Relaxed structures: TiNiAl2

Films of TiNiAl2 with (100) faces were cut to different thicknesses. Each has the bulk's composition, and bare surfaces. Indices refer to the conventional cell of the ordered crystal (I4/mmm). On the cubic axes of the simpler crystal in which Ti and Ni aren't told apart, (100) is of the type {110}. The in-plane lattice was held at the bulk's, and all atoms relaxed.

The (100) surface of TiNiAl2 (I4/mmm), 4.3 Å film, relaxed in PBE:
8
Lattice="4.3193 0 0 0 6.0884 0 0 0 15.1595" pbc="T T F"
Ti 2.16 3.044 6.236
Al 0 1.337 6.491
Al 0 4.752 6.491
Ni 2.16 0 6.833
Ni 0 3.044 8.326
Al 2.16 1.708 8.669
Al 2.16 4.381 8.669
Ti 0 0 8.924

The (100) surface of TiNiAl2 (I4/mmm), 6.5 Å film, spin-polarized, relaxed in PBE:
12
Lattice="4.3193 0 0 0 6.0884 0 0 0 17.319" pbc="T T F"
Ti 2.16 3.044 6.249
Al 0 1.417 6.409
Al 0 4.672 6.409
Ni 2.16 0 6.89
Ti 0 0 8.659
Al 2.16 1.721 8.659
Ni 0 3.044 8.659
Al 2.16 4.368 8.659
Ni 2.16 0 10.429
Al 0 1.417 10.91
Al 0 4.672 10.91
Ti 2.16 3.044 11.07
